Relaxed structures: CsAgCl2

One point defect at a time was put into CsAgCl2: Ag vacancy; Cs vacancy; Cu interstitial. The perfect cell has 32 atoms. Its lattice was held, and the atoms relaxed.

CsAgCl2 (P4/nmm), relaxed in WC (SIESTA):
{"group": "P4/nmm", "origin": 2, "cell": {"a": 4.967, "c": 9.775}, "sites": [["Ag", "2c", 0.25, 0.25, 0.8974], ["Cl", "2a", 0.25, 0.75, 0], ["Cl", "2c", 0.25, 0.25, 0.6421], ["Cs", "2c", 0.25, 0.25, 0.2929]]}

A neutral Ag vacancy in CsAgCl2 (P4/nmm), 32-atom cell, spin-polarized, relaxed in r2SCAN (VASP):
{"group": "I4mm", "cell": {"a": 10.124, "c": 19.716}, "sites": [["Ag", "2a", 0, 0, 0.9517], ["Ag", "4b", 0, 0.5, 0.4553], ["Ag", "8c", 0.2472, 0.2472, 0.543], ["Cl", "2a", 0, 0, 0.3199], ["Cl", "2a", 0, 0, 0.8242], ["Cl", "4b", 0, 0.5, 0.327], ["Cl", "8c", 0.2494, 0.2494, 0.1734], ["Cl", "8d", 0, 0.2453, 0.002], ["Cl", "8d", 0, 0.2574, 0.5053], ["Cs", "2a", 0, 0, 0.1501], ["Cs", "2a", 0, 0, 0.6443], ["Cs", "4b", 0, 0.5, 0.1511], ["Cs", "8c", 0.2399, 0.2399, 0.3497]]}

A neutral Ag vacancy in CsAgCl2 (P4/nmm), 32-atom cell, spin-polarized, relaxed in PBEsol (VASP):
{"group": "I4mm", "cell": {"a": 9.932, "c": 19.465}, "sites": [["Ag", "2a", 0, 0, 0.9504], ["Ag", "4b", 0, 0.5, 0.4535], ["Ag", "8c", 0.2476, 0.2476, 0.5442], ["Cl", "2a", 0, 0, 0.3195], ["Cl", "2a", 0, 0, 0.8237], ["Cl", "4b", 0, 0.5, 0.3262], ["Cl", "8c", 0.2497, 0.2497, 0.1738], ["Cl", "8d", 0, 0.245, 0.0021], ["Cl", "8d", 0, 0.2587, 0.5056], ["Cs", "2a", 0, 0, 0.1502], ["Cs", "2a", 0, 0, 0.6451], ["Cs", "4b", 0, 0.5, 0.1502], ["Cs", "8c", 0.2399, 0.2399, 0.3498]]}

A neutral Ag vacancy in CsAgCl2 (P4/nmm), 32-atom cell, spin-polarized, relaxed in WC (SIESTA):
{"group": "I4mm", "cell": {"a": 9.933, "c": 19.549}, "sites": [["Ag", "2a", 0, 0, 0.9509], ["Ag", "4b", 0, 0.5, 0.4561], ["Ag", "8c", 0.2464, 0.2464, 0.546], ["Cl", "2a", 0, 0, 0.3194], ["Cl", "2a", 0, 0, 0.8234], ["Cl", "4b", 0, 0.5, 0.3264], ["Cl", "8c", 0.2487, 0.2487, 0.6751], ["Cl", "8d", 0, 0.2468, 0.0025], ["Cl", "8d", 0, 0.2538, 0.4994], ["Cs", "2a", 0, 0, 0.1513], ["Cs", "2a", 0, 0, 0.6457], ["Cs", "4b", 0, 0.5, 0.1502], ["Cs", "8c", 0.2403, 0.2403, 0.3507]]}

A neutral Cs vacancy in CsAgCl2 (P4/nmm), 32-atom cell, relaxed in r2SCAN (VASP):
{"group": "I4mm", "cell": {"a": 10.124, "c": 19.716}, "sites": [["Ag", "2a", 0, 0, 0.4595], ["Ag", "2a", 0, 0, 0.9601], ["Ag", "4b", 0, 0.5, 0.4552], ["Ag", "8c", 0.2452, 0.2452, 0.0463], ["Cl", "2a", 0, 0, 0.3321], ["Cl", "2a", 0, 0, 0.8296], ["Cl", "4b", 0, 0.5, 0.3263], ["Cl", "8c", 0.2385, 0.2385, 0.6733], ["Cl", "8d", 0, 0.2515, 0.5018], ["Cl", "8d", 0, 0.2517, 0.9964], ["Cs", "2a", 0, 0, 0.652], ["Cs", "4b", 0, 0.5, 0.1519], ["Cs", "8c", 0.2469, 0.2469, 0.3454]]}

A neutral Cs vacancy in CsAgCl2 (P4/nmm), 32-atom cell, relaxed in PBEsol (VASP):
{"group": "I4mm", "cell": {"a": 9.932, "c": 19.465}, "sites": [["Ag", "2a", 0, 0, 0.458], ["Ag", "2a", 0, 0, 0.9576], ["Ag", "4b", 0, 0.5, 0.4544], ["Ag", "8c", 0.2455, 0.2455, 0.0472], ["Cl", "2a", 0, 0, 0.3311], ["Cl", "2a", 0, 0, 0.8283], ["Cl", "4b", 0, 0.5, 0.3261], ["Cl", "8c", 0.2389, 0.2389, 0.6737], ["Cl", "8d", 0, 0.2513, 0.5017], ["Cl", "8d", 0, 0.2514, 0.9974], ["Cs", "2a", 0, 0, 0.6513], ["Cs", "4b", 0, 0.5, 0.1519], ["Cs", "8c", 0.2469, 0.2469, 0.3454]]}

A neutral Cs vacancy in CsAgCl2 (P4/nmm), 32-atom cell, relaxed in WC (SIESTA):
{"group": "I4mm", "cell": {"a": 9.933, "c": 19.549}, "sites": [["Ag", "2a", 0, 0, 0.4555], ["Ag", "2a", 0, 0, 0.9552], ["Ag", "4b", 0, 0.5, 0.4524], ["Ag", "8c", 0.2449, 0.2449, 0.0495], ["Cl", "2a", 0, 0, 0.3286], ["Cl", "2a", 0, 0, 0.826], ["Cl", "4b", 0, 0.5, 0.3241], ["Cl", "8c", 0.2373, 0.2373, 0.676], ["Cl", "8d", 0, 0.2513, 0.5018], ["Cl", "8d", 0, 0.2517, 0.9966], ["Cs", "2a", 0, 0, 0.6495], ["Cs", "4b", 0, 0.5, 0.1511], ["Cs", "8c", 0.2473, 0.2473, 0.3467]]}

A neutral Cu interstitial in CsAgCl2 (P4/nmm), 32-atom cell, spin-polarized, relaxed in r2SCAN (VASP):
{"group": "I-4m2", "cell": {"a": 10.124, "c": 19.716}, "sites": [["Ag", "8i", 0, 0.248, 0.4449], ["Ag", "8i", 0, 0.2547, 0.9504], ["Cl", "2a", 0, 0, 0], ["Cl", "2b", 0, 0, 0.5], ["Cl", "4f", 0, 0.5, 0.002], ["Cl", "8g", 0.2499, 0.2499, 0], ["Cl", "8i", 0, 0.2542, 0.8211], ["Cl", "8i", 0, 0.3003, 0.3136], ["Cs", "8i", 0, 0.2294, 0.1389], ["Cs", "8i", 0, 0.2553, 0.6454], ["Cu", "2c", 0, 0.5, 0.25]]}

A neutral Cu interstitial in CsAgCl2 (P4/nmm), 32-atom cell, spin-polarized, relaxed in PBEsol (VASP):
{"group": "I-4m2", "cell": {"a": 9.932, "c": 19.465}, "sites": [["Ag", "8i", 0, 0.2482, 0.4442], ["Ag", "8i", 0, 0.2544, 0.9497], ["Cl", "2a", 0, 0, 0], ["Cl", "2b", 0, 0, 0.5], ["Cl", "4f", 0, 0.5, 0.002], ["Cl", "8g", 0.2497, 0.2497, 0.5], ["Cl", "8i", 0, 0.2541, 0.8212], ["Cl", "8i", 0, 0.2997, 0.3141], ["Cs", "8i", 0, 0.2298, 0.1386], ["Cs", "8i", 0, 0.2556, 0.6453], ["Cu", "2c", 0, 0.5, 0.25]]}

A neutral Cu interstitial in CsAgCl2 (P4/nmm), 32-atom cell, spin-polarized, relaxed in WC (SIESTA):
{"group": "I-4m2", "cell": {"a": 9.933, "c": 19.549}, "sites": [["Ag", "8i", 0, 0.2482, 0.4438], ["Ag", "8i", 0, 0.2542, 0.9491], ["Cl", "2a", 0, 0, 0], ["Cl", "2b", 0, 0, 0.5], ["Cl", "4f", 0, 0.5, 0.0027], ["Cl", "8g", 0.2497, 0.2497, 0.5], ["Cl", "8i", 0, 0.2539, 0.82], ["Cl", "8i", 0, 0.2963, 0.3127], ["Cs", "8i", 0, 0.2312, 0.1382], ["Cs", "8i", 0, 0.2566, 0.6449], ["Cu", "2c", 0, 0.5, 0.25]]}
